Relaxed structures: Ca2In8Ga

In Ca2In8Ga, one In atom in 24 (site 3 of 3) was replaced by Ge, Cd or Sn. All runs used one cell of 33 atoms, in which the atoms and the lattice relaxed.

Ca2In8Ga (Cmmm), relaxed in r2SCAN:
{"group": "Cmmm", "cell": {"a": 6.729, "b": 6.77, "c": 12.469}, "sites": [["Ca", "4k", 0, 0, 0.3148], ["Ga", "2a", 0, 0, 0], ["In", "4f", 0.25, 0.25, 0.5], ["In", "4l", 0, 0.5, 0.3132], ["In", "8m", 0.25, 0.25, 0.1312]]}

Ca2In8Ga (Cmmm), relaxed in PBEsol:
{"group": "Cmmm", "cell": {"a": 6.665, "b": 6.696, "c": 12.378}, "sites": [["Ca", "4k", 0, 0, 0.3149], ["Ga", "2a", 0, 0, 0], ["In", "4f", 0.25, 0.25, 0.5], ["In", "4l", 0, 0.5, 0.3157], ["In", "8m", 0.25, 0.25, 0.132]]}

Ca2In8Ga (Cmmm), relaxed in r2SCAN+D3(BJ)-ATM:
{"group": "Cmmm", "cell": {"a": 6.693, "b": 6.728, "c": 12.385}, "sites": [["Ca", "4k", 0, 0, 0.3148], ["Ga", "2a", 0, 0, 0], ["In", "4f", 0.25, 0.25, 0.5], ["In", "4l", 0, 0.5, 0.3131], ["In", "8m", 0.25, 0.25, 0.1314]]}

Ca2In8Ga (Cmmm), relaxed in HSE06:
{"group": "Cmmm", "cell": {"a": 6.756, "b": 6.806, "c": 12.571}, "sites": [["Ca", "4k", 0, 0, 0.3146], ["Ga", "2a", 0, 0, 0], ["In", "4f", 0.25, 0.25, 0.5], ["In", "4l", 0, 0.5, 0.3145], ["In", "8m", 0.25, 0.25, 0.1311]]}

Ge substituting for In (site 3 of 3) in Ca2In8Ga (Cmmm), 1 in 24, relaxed in r2SCAN:
33
Lattice="4.7992 4.7654 0 -9.5508 4.7175 0 0 0 12.392" pbc="T T T"
Ga 0 0.199 0.157
Ga 0.015 4.55 0.157
In -2.425 4.675 1.606
In -7.11 4.792 1.606
In -4.729 7.127 1.578
In -0.007 7.105 1.578
In 2.407 4.757 1.661
Ge 0.008 2.375 1.773
In -2.368 7.116 3.833
Ca 0.019 0.033 3.853
In -2.385 2.355 3.867
In 2.401 2.394 3.867
Ca -4.767 4.733 3.881
Ca -0.003 4.716 3.853
In 0.008 2.375 6.189
In -7.158 4.723 6.185
In -2.376 4.744 6.185
In 2.407 4.757 6.164
In -4.753 7.111 6.174
In 0.017 7.122 6.174
In -2.387 2.373 8.494
Ca -4.767 4.733 8.521
Ca 0.033 4.753 8.468
Ca 4.782 4.762 8.468
In -7.148 7.094 8.494
In -2.368 7.116 8.528
In 0.008 2.375 10.742
In -7.212 4.735 10.768
In -2.323 4.732 10.768
In 2.407 4.757 10.819
In 0.037 7.035 10.793
In -4.772 7.197 10.793
Ga -4.767 4.733 12.275

Ge substituting for In (site 3 of 3) in Ca2In8Ga (Cmmm), 1 in 24, relaxed in PBEsol:
33
Lattice="4.7539 4.7174 0 -9.4553 4.6644 0 0 0 12.2899" pbc="T T T"
Ga -0.004 0.17 0.132
Ga 0.021 4.53 0.132
In -2.389 4.61 1.607
In -7.049 4.754 1.607
In -0.018 7.031 1.583
In -4.666 7.05 1.583
Ge 0.009 2.35 1.745
In 2.386 4.709 1.657
Ca 0.018 0.033 3.826
Ca -0.001 4.667 3.826
In -2.342 7.041 3.834
In -2.361 2.326 3.859
In 2.379 2.374 3.859
Ca -4.719 4.682 3.851
In 0.009 2.35 6.14
In -7.087 4.671 6.134
In -2.351 4.693 6.134
In 2.386 4.709 6.117
In -4.707 7.037 6.125
In 0.023 7.045 6.125
In -2.364 2.345 8.402
Ca -4.719 4.682 8.446
Ca 0.031 4.701 8.404
Ca 4.74 4.716 8.404
In -7.074 7.019 8.402
In -2.342 7.041 8.422
In 0.009 2.35 10.647
In -7.129 4.677 10.669
In -2.308 4.687 10.669
In 2.386 4.709 10.711
In 0.035 6.973 10.694
In -4.718 7.109 10.694
Ga -4.719 4.682 12.198

Ge substituting for In (site 3 of 3) in Ca2In8Ga (Cmmm), 1 in 24, relaxed in r2SCAN+D3(BJ)-ATM:
33
Lattice="4.7661 4.735 0 -9.491 4.6935 0 0 0 12.3222" pbc="T T T"
Ga -0.001 0.201 0.151
Ga 0.014 4.52 0.151
In -2.408 4.648 1.601
In -7.069 4.767 1.601
In -4.704 7.09 1.57
In -0.008 7.059 1.57
In 2.39 4.728 1.653
Ge 0.007 2.361 1.768
Ca 0.017 0.031 3.834
Ca -0.003 4.69 3.834
In -2.356 7.075 3.809
In -2.372 2.341 3.85
In 2.385 2.38 3.85
Ca -4.739 4.707 3.857
In -7.113 4.698 6.149
In -2.364 4.717 6.149
In 2.39 4.728 6.132
In -4.722 7.069 6.14
In 0.011 7.081 6.14
In 0.007 2.361 6.154
In -2.373 2.361 8.442
Ca 0.029 4.726 8.419
Ca 4.75 4.73 8.419
In -7.104 7.054 8.442
Ca -4.739 4.707 8.474
In -2.356 7.075 8.48
In 0.007 2.361 10.671
In -7.166 4.708 10.707
In -2.311 4.706 10.707
In 0.037 6.995 10.732
In -4.748 7.155 10.732
In 2.39 4.728 10.754
Ga -4.739 4.707 12.213

Ge substituting for In (site 3 of 3) in Ca2In8Ga (Cmmm), 1 in 24, relaxed in HSE06:
33
Lattice="4.8288 4.789 0 -9.6004 4.7314 0 0 0 12.4761" pbc="T T T"
Ga -0.004 0.191 0.154
Ga 0.023 4.579 0.154
In -2.432 4.674 1.616
In -7.15 4.827 1.616
In -0.02 7.135 1.591
In -4.733 7.155 1.591
In 2.424 4.779 1.675
Ge 0.01 2.385 1.774
Ca 0.02 0.035 3.878
In -2.396 2.362 3.903
In 2.415 2.408 3.903
Ca -0.001 4.735 3.878
Ca -4.791 4.751 3.905
In -2.376 7.145 3.872
In 0.01 2.385 6.231
In -7.196 4.739 6.226
In -2.385 4.762 6.226
In 2.424 4.779 6.205
In -4.776 7.14 6.216
In 0.024 7.151 6.216
In -2.398 2.38 8.542
Ca 0.037 4.772 8.531
Ca 4.811 4.787 8.531
In -7.183 7.121 8.542
Ca -4.791 4.751 8.578
In -2.376 7.145 8.573
In 0.01 2.385 10.822
In -7.247 4.75 10.842
In -2.334 4.752 10.842
In 2.424 4.779 10.89
In 0.039 7.069 10.866
In -4.791 7.221 10.866
Ga -4.791 4.751 12.364

Cd substituting for In (site 3 of 3) in Ca2In8Ga (Cmmm), 1 in 24, relaxed in r2SCAN:
33
Lattice="4.8057 4.7964 0 -9.6359 4.8209 0 0 0 12.2014" pbc="T T T"
Ga -0.013 0.038 0.032
Ga 0.005 4.767 0.032
Cd -0.004 2.402 1.62
In -7.235 4.831 1.594
In -2.409 4.794 1.594
In 2.399 4.8 1.608
In -4.806 7.214 1.592
In -0.032 7.208 1.592
In -2.383 2.403 3.738
In 2.375 2.401 3.738
Ca -4.822 4.813 3.815
Ca -0.01 4.815 3.83
In -2.419 7.211 3.796
Ca -4.828 9.607 3.83
In -4.81 2.421 6.092
In -0.004 2.402 6.088
In -7.221 4.836 6.095
In -2.423 4.79 6.095
In 2.399 4.8 6.09
In -4.834 7.205 6.092
In -2.406 2.401 8.438
In 2.397 2.404 8.438
Ca -9.633 4.82 8.358
Ca -4.822 4.813 8.385
Ca -0.011 4.806 8.358
In -2.419 7.211 8.407
In -0.004 2.402 10.62
In -7.24 4.811 10.612
In -2.404 4.815 10.612
In 2.399 4.8 10.607
In -4.817 7.237 10.616
In -0.021 7.185 10.616
Ga -4.822 4.813 12.19

Cd substituting for In (site 3 of 3) in Ca2In8Ga (Cmmm), 1 in 24, relaxed in PBEsol:
33
Lattice="4.7562 4.7475 0 -9.5292 4.7643 0 0 0 12.1264" pbc="T T T"
Ga -0.01 0.045 0.038
Ga 0.005 4.708 0.038
Cd -0.003 2.377 1.622
In -2.386 4.737 1.595
In -7.149 4.78 1.595
In 2.375 4.75 1.609
In -4.746 7.134 1.591
In -0.032 7.131 1.591
In -2.356 2.376 3.749
In 2.351 2.377 3.749
Ca -4.767 4.759 3.796
Ca -0.008 4.762 3.807
In -2.389 7.132 3.803
Ca -4.77 9.503 3.807
In -4.756 2.391 6.055
In -0.003 2.377 6.052
In -2.393 4.74 6.057
In -7.141 4.777 6.057
In 2.375 4.75 6.051
In -4.779 7.126 6.055
Ca -9.528 4.764 8.305
Ca -4.767 4.759 8.331
Ca -0.007 4.753 8.305
In -2.389 7.132 8.324
In -2.379 2.374 8.351
In 2.374 2.379 8.351
In -0.003 2.377 10.543
In -7.161 4.756 10.534
In -2.374 4.762 10.534
In 2.375 4.75 10.534
In -0.017 7.105 10.542
In -4.762 7.16 10.542
Ga -4.767 4.759 12.11

Cd substituting for In (site 3 of 3) in Ca2In8Ga (Cmmm), 1 in 24, relaxed in r2SCAN+D3(BJ)-ATM:
33
Lattice="4.779 4.7702 0 -9.5827 4.7949 0 0 0 12.1212" pbc="T T T"
Ga -0.013 0.037 0.031
Ga 0.004 4.742 0.031
Cd -0.004 2.389 1.611
In -7.195 4.807 1.586
In -2.396 4.767 1.586
In 2.385 4.774 1.599
In -4.78 7.175 1.585
In -0.032 7.169 1.585
In -2.37 2.39 3.717
In 2.362 2.389 3.717
Ca -4.795 4.787 3.791
Ca -0.01 4.788 3.805
In -2.406 7.172 3.772
Ca -4.802 9.555 3.805
In -0.004 2.389 6.049
In -4.783 2.407 6.052
In -7.181 4.809 6.055
In -2.41 4.765 6.055
In 2.385 4.774 6.05
In -4.808 7.166 6.052
Ca -9.581 4.794 8.303
Ca -4.795 4.787 8.329
Ca -0.01 4.78 8.303
In -2.406 7.172 8.349
In -2.392 2.388 8.38
In 2.384 2.39 8.38
In -0.004 2.389 10.548
In -7.2 4.784 10.539
In -2.391 4.789 10.539
In 2.385 4.774 10.536
In -0.02 7.146 10.543
In -4.792 7.198 10.543
Ga -4.795 4.787 12.111

Cd substituting for In (site 3 of 3) in Ca2In8Ga (Cmmm), 1 in 24, relaxed in HSE06:
33
Lattice="4.8308 4.8242 0 -9.6722 4.8349 0 0 0 12.3096" pbc="T T T"
Ga -0.012 0.031 0.028
Ga 0.009 4.797 0.028
Cd -0.002 2.414 1.629
In -7.26 4.847 1.609
In -2.416 4.816 1.609
In 2.414 4.826 1.621
In -4.816 7.242 1.607
In -0.029 7.245 1.607
In -2.394 2.413 3.788
In 2.391 2.414 3.788
Ca -4.838 4.831 3.849
In -2.422 7.243 3.847
Ca -0.005 4.838 3.862
Ca -4.84 9.649 3.862
In -4.832 2.427 6.147
In -0.002 2.414 6.142
In -2.428 4.807 6.149
In 2.414 4.826 6.145
In -7.248 4.855 6.149
In -4.844 7.236 6.147
Ca -9.67 4.834 8.435
Ca -0.006 4.829 8.435
In -2.414 2.41 8.5
In 2.41 2.418 8.5
Ca -4.838 4.831 8.459
In -2.422 7.243 8.468
In -0.002 2.414 10.715
In -7.266 4.826 10.705
In -2.41 4.837 10.705
In 2.414 4.826 10.701
In -0.015 7.223 10.709
In -4.83 7.264 10.709
Ga -4.838 4.831 12.3

Sn substituting for In (site 3 of 3) in Ca2In8Ga (Cmmm), 1 in 24, relaxed in r2SCAN:
33
Lattice="4.783 4.7946 0 -9.5146 4.7432 0 0 0 12.4941" pbc="T T T"
Ga -4.749 4.76 0.009
In -4.745 2.369 1.645
Sn 0.009 2.389 1.631
In -7.137 4.77 1.637
In -2.361 4.751 1.637
In 2.4 4.786 1.639
In -4.752 7.152 1.645
Ca -0.001 0.007 3.937
Ca -4.749 4.76 3.939
Ca 0.018 4.77 3.937
In -2.357 7.158 3.892
In -2.385 2.379 3.966
In -7.112 7.142 3.966
In -7.141 4.739 6.25
In -2.356 4.781 6.25
In 0.009 2.389 6.261
In 2.4 4.786 6.255
In -4.719 7.159 6.256
In 0.004 7.156 6.256
In -2.381 2.384 8.547
Ca -4.749 4.76 8.544
In -7.117 7.137 8.547
Ca -0.005 0.004 8.576
Ca 0.022 4.773 8.576
In -2.357 7.158 8.587
In -4.752 2.394 10.839
In -7.126 4.763 10.845
In -2.372 4.757 10.845
In 2.4 4.786 10.849
In -4.745 7.127 10.839
In 0.009 2.389 10.861
Ga 0.018 4.814 12.469
Ga -4.733 9.501 12.469

Sn substituting for In (site 3 of 3) in Ca2In8Ga (Cmmm), 1 in 24, relaxed in PBEsol:
33
Lattice="4.7355 4.7452 0 -9.429 4.703 0 0 0 12.3807" pbc="T T T"
Ga -4.707 4.717 0.009
In -4.705 2.35 1.641
Sn 0.007 2.366 1.627
In -7.074 4.724 1.634
In -2.341 4.711 1.634
In 2.375 4.738 1.634
In -4.71 7.084 1.641
Ca -0.002 0.006 3.902
In -2.362 2.356 3.941
Ca -4.707 4.717 3.902
Ca 0.016 4.726 3.902
In -7.053 7.078 3.941
In -2.34 7.09 3.888
In 0.007 2.366 6.203
In -7.076 4.701 6.192
In -2.339 4.733 6.192
In 2.375 4.738 6.199
In -4.686 7.09 6.197
In 0.006 7.089 6.197
Ca -0.003 0.003 8.496
In -2.358 2.362 8.456
Ca -4.707 4.717 8.468
Ca 0.017 4.728 8.496
In -7.057 7.072 8.456
In -2.34 7.09 8.483
In -4.709 2.371 10.731
In -7.063 4.718 10.738
In -2.352 4.716 10.738
In 2.375 4.738 10.739
In -4.706 7.063 10.731
In 0.007 2.366 10.75
Ga 0.014 4.766 12.357
Ga -4.694 9.414 12.357

Sn substituting for In (site 3 of 3) in Ca2In8Ga (Cmmm), 1 in 24, relaxed in r2SCAN+D3(BJ)-ATM:
33
Lattice="4.7494 4.7613 0 -9.457 4.7194 0 0 0 12.4301" pbc="T T T"
Ga -4.722 4.733 0.01
In -4.716 2.357 1.638
Sn 0.007 2.374 1.622
In -7.094 4.743 1.631
In -2.349 4.724 1.631
In 2.382 4.754 1.633
In -4.727 7.11 1.638
Ca -0.001 0.008 3.916
In -2.372 2.365 3.948
Ca -4.722 4.733 3.918
Ca 0.015 4.74 3.916
In -7.071 7.102 3.948
In -2.347 7.114 3.873
In 0.007 2.374 6.229
In -7.098 4.714 6.217
In -2.345 4.753 6.217
In 2.382 4.754 6.223
In -4.695 7.116 6.223
In 0.001 7.112 6.223
Ca -0.004 0.003 8.532
In -2.367 2.37 8.503
Ca -4.722 4.733 8.5
Ca 0.018 4.744 8.532
In -7.076 7.097 8.503
In -2.347 7.114 8.544
In -4.722 2.382 10.782
In 0.007 2.374 10.801
In -7.083 4.737 10.789
In -2.36 4.729 10.789
In 2.382 4.754 10.791
In -4.721 7.085 10.782
Ga 0.015 4.784 12.404
Ga -4.709 9.444 12.404

Sn substituting for In (site 3 of 3) in Ca2In8Ga (Cmmm), 1 in 24, relaxed in HSE06:
33
Lattice="4.8141 4.8231 0 -9.5681 4.763 0 0 0 12.5633" pbc="T T T"
Ga -4.774 4.783 0.001
Sn 0.01 2.402 1.646
In -7.174 4.795 1.644
In -2.374 4.771 1.644
In -4.778 2.379 1.651
In 2.417 4.813 1.651
In -4.77 7.187 1.651
In -2.367 7.195 3.924
Ca 0.001 0.006 3.955
In -2.398 2.39 3.99
Ca -4.774 4.783 3.958
Ca 0.019 4.797 3.955
In -7.15 7.176 3.99
In 0.01 2.402 6.294
In -7.18 4.761 6.285
In -2.368 4.805 6.285
In 2.417 4.813 6.286
In -4.741 7.194 6.291
In 0.007 7.195 6.291
Ca -0.007 0.005 8.625
In -2.394 2.395 8.585
Ca -4.774 4.783 8.598
Ca 0.027 4.798 8.625
In -7.155 7.171 8.585
In -2.367 7.195 8.625
In -4.777 2.398 10.901
In 0.01 2.402 10.924
In -7.169 4.783 10.905
In -2.379 4.783 10.905
In 2.417 4.813 10.911
In -4.771 7.168 10.901
Ga 0.022 4.83 12.545
Ga -4.756 9.56 12.545
